Relaxed structures: TiRuAl2

In TiRuAl2, every Ti atom was replaced by Zr or Hf. Each began in the structure of TiRuAl2, and the atoms and the lattice relaxed within its symmetry.

TiRuAl2 (F-43m), relaxed in LDA (GPAW):
{"group": "F-43m", "cell": {"a": 6.048}, "sites": [["Al", "4b", 0, 0, 0.5], ["Al", "4d", 0.25, 0.25, 0.75], ["Ru", "4c", 0.25, 0.25, 0.25], ["Ti", "4a", 0, 0, 0]]}

TiRuAl2 (F-43m), relaxed in SCAN (GPAW):
{"group": "F-43m", "cell": {"a": 6.111}, "sites": [["Al", "4b", 0, 0, 0.5], ["Al", "4d", 0.25, 0.25, 0.75], ["Ru", "4c", 0.25, 0.25, 0.25], ["Ti", "4a", 0, 0, 0]]}

ZrRuAl2 (F-43m), relaxed in LDA (GPAW):
{"group": "F-43m", "cell": {"a": 6.254}, "sites": [["Al", "4b", 0, 0, 0.5], ["Al", "4d", 0.25, 0.25, 0.75], ["Ru", "4c", 0.25, 0.25, 0.25], ["Zr", "4a", 0, 0, 0]]}

ZrRuAl2 (F-43m), relaxed in SCAN (GPAW):
{"group": "F-43m", "cell": {"a": 6.325}, "sites": [["Al", "4b", 0, 0, 0.5], ["Al", "4d", 0.25, 0.25, 0.75], ["Ru", "4c", 0.25, 0.25, 0.25], ["Zr", "4a", 0, 0, 0]]}

HfRuAl2 (F-43m), relaxed in LDA (GPAW):
{"group": "F-43m", "cell": {"a": 6.23}, "sites": [["Al", "4b", 0, 0, 0.5], ["Al", "4d", 0.25, 0.25, 0.75], ["Hf", "4a", 0, 0, 0], ["Ru", "4c", 0.25, 0.25, 0.25]]}

HfRuAl2 (F-43m), relaxed in SCAN (GPAW):
{"group": "F-43m", "cell": {"a": 6.283}, "sites": [["Al", "4b", 0, 0, 0.5], ["Al", "4d", 0.25, 0.25, 0.75], ["Hf", "4a", 0, 0, 0], ["Ru", "4c", 0.25, 0.25, 0.25]]}

HfRuAl2 (F-43m), held on the lattice of TiRuAl2, relaxed in LDA (GPAW):
{"group": "F-43m", "cell": {"a": 6.048}, "sites": [["Al", "4b", 0, 0, 0.5], ["Al", "4d", 0.25, 0.25, 0.75], ["Hf", "4a", 0, 0, 0], ["Ru", "4c", 0.25, 0.25, 0.25]]}

HfRuAl2 (F-43m), held on the lattice of TiRuAl2, relaxed in SCAN (GPAW):
{"group": "F-43m", "cell": {"a": 6.111}, "sites": [["Al", "4b", 0, 0, 0.5], ["Al", "4d", 0.25, 0.25, 0.75], ["Hf", "4a", 0, 0, 0], ["Ru", "4c", 0.25, 0.25, 0.25]]}
